Relaxed structures: In2S3

The amount of Pd in In2S3 was varied, by putting it in place of one In atom in cells of 40 and 10 atoms. In each cell the atoms and the lattice relaxed.

In2S3 (R-3c), relaxed in WC (ABINIT):
{"group": "R-3c", "cell": {"a": 6.58, "c": 17.617}, "sites": [["In", "12c", 0, 0, 0.1444], ["S", "18e", 0, 0.297, 0.25]]}

In2S3 (R-3c), relaxed in BEEF-vdW (VASP):
{"group": "R-3c", "cell": {"a": 6.692, "c": 17.933}, "sites": [["In", "12c", 0, 0, 0.144], ["S", "18e", 0, 0.2981, 0.25]]}

Pd substituting for In in In2S3 (R-3c), 6.25% Pd, spin-polarized, relaxed in r2SCAN (VASP):
{"group": "R3", "cell": {"a": 13.155, "c": 17.644}, "sites": [["In", "3a", 0, 0, 0.1456], ["In", "3a", 0, 0, 0.6464], ["In", "3a", 0, 0, 0.8566], ["In", "9b", 0.0005, 0.5, 0.3536], ["In", "9b", 0.0046, 0.5013, 0.1428], ["In", "9b", 0.1664, 0.3351, 0.1879], ["In", "9b", 0.1679, 0.336, 0.9802], ["Pd", "3a", 0, 0, 0.3452], ["S", "9b", 0.0027, 0.6511, 0.7523], ["S", "9b", 0.0031, 0.8561, 0.2539], ["S", "9b", 0.0167, 0.8333, 0.5837], ["S", "9b", 0.017, 0.1852, 0.0841], ["S", "9b", 0.0179, 0.3339, 0.5821], ["S", "9b", 0.1506, 0.0008, 0.7504], ["S", "9b", 0.1642, 0.6822, 0.5834], ["S", "9b", 0.1737, 0.0173, 0.4143]]}

Pd substituting for In in In2S3 (R-3c), 6.25% Pd, spin-polarized, relaxed in PBEsol (VASP):
{"group": "R3", "cell": {"a": 13.108, "c": 17.531}, "sites": [["In", "3a", 0, 0, 0.143], ["In", "3a", 0, 0, 0.6461], ["In", "3a", 0, 0, 0.8578], ["In", "9b", 0.0012, 0.5005, 0.3543], ["In", "9b", 0.0057, 0.5024, 0.1414], ["In", "9b", 0.1659, 0.3345, 0.1898], ["In", "9b", 0.1675, 0.3353, 0.9797], ["Pd", "3a", 0, 0, 0.3448], ["S", "9b", 0.0021, 0.8584, 0.2545], ["S", "9b", 0.0038, 0.6499, 0.7529], ["S", "9b", 0.0174, 0.8333, 0.5837], ["S", "9b", 0.0181, 0.1874, 0.0843], ["S", "9b", 0.0198, 0.3343, 0.5816], ["S", "9b", 0.15, 0.0014, 0.7506], ["S", "9b", 0.1638, 0.6834, 0.5832], ["S", "9b", 0.1718, 0.018, 0.4134]]}

Pd substituting for In in In2S3 (R-3c), 6.25% Pd, spin-polarized, relaxed in BEEF-vdW (VASP):
{"group": "R3", "cell": {"a": 13.35, "c": 17.868}, "sites": [["In", "3a", 0, 0, 0.1427], ["In", "3a", 0, 0, 0.6457], ["In", "3a", 0, 0, 0.8585], ["In", "9b", 0.0011, 0.5007, 0.3548], ["In", "9b", 0.0051, 0.502, 0.1409], ["In", "9b", 0.1662, 0.3346, 0.1903], ["In", "9b", 0.1667, 0.3351, 0.9796], ["Pd", "3a", 0, 0, 0.3443], ["S", "9b", 0.0011, 0.8565, 0.2535], ["S", "9b", 0.0032, 0.6501, 0.7528], ["S", "9b", 0.0171, 0.8334, 0.5837], ["S", "9b", 0.0174, 0.1867, 0.0845], ["S", "9b", 0.0191, 0.3337, 0.5817], ["S", "9b", 0.1501, 0.0009, 0.7506], ["S", "9b", 0.1639, 0.6826, 0.5837], ["S", "9b", 0.1728, 0.0173, 0.4133]]}

Pd substituting for In in In2S3 (R-3c), 25% Pd, relaxed in r2SCAN (VASP):
10
Lattice="3.2461 5.6224 0 -6.4922 0 0 0 -3.7483 5.7971" pbc="T T T"
In 0 3.748 0.276
S -4.178 0.255 1.4
S -1.378 1.877 1.4
S 2.31 3.49 1.4
In 0 0 2.472
In -3.246 1.874 3.44
S -5.329 -1.654 4.327
S -2.014 -0.18 4.327
S 0.851 1.835 4.327
Pd -3.246 -1.874 5.617

Pd substituting for In in In2S3 (R-3c), 25% Pd, relaxed in PBEsol (VASP):
10
Lattice="3.2275 5.5901 0 -6.4549 0 0 0 -3.7268 5.7397" pbc="T T T"
In 0 3.727 0.274
S -4.133 0.272 1.39
S -1.396 1.875 1.39
S 2.302 3.443 1.39
In 0 0 2.412
In -3.227 1.863 3.452
S -5.275 -1.628 4.277
S -2 -0.208 4.277
S 0.82 1.836 4.277
Pd -3.227 -1.863 5.557

Pd substituting for In in In2S3 (R-3c), 25% Pd, relaxed in WC (ABINIT):
10
Lattice="3.2306 5.5956 0 -6.4612 0 0 0 -3.7304 5.745" pbc="T T T"
In 0 3.73 0.279
S -4.138 0.271 1.391
S -1.396 1.876 1.391
S 2.304 3.449 1.391
In 0 0 2.416
In -3.231 1.865 3.451
S -5.284 -1.631 4.282
S -2.001 -0.204 4.282
S 0.824 1.835 4.282
Pd -3.231 -1.865 5.56

Pd substituting for In in In2S3 (R-3c), 25% Pd, relaxed in BEEF-vdW (VASP):
10
Lattice="3.2905 5.6993 0 -6.581 0 0 0 -3.7996 5.8647" pbc="T T T"
In 0 3.8 0.27
S -4.218 0.258 1.425
S -1.405 1.918 1.425
S 2.332 3.523 1.425
In 0 0 2.447
In -3.291 1.9 3.53
S -5.397 -1.669 4.372
S -2.037 -0.191 4.372
S 0.853 1.86 4.372
Pd -3.291 -1.9 5.685
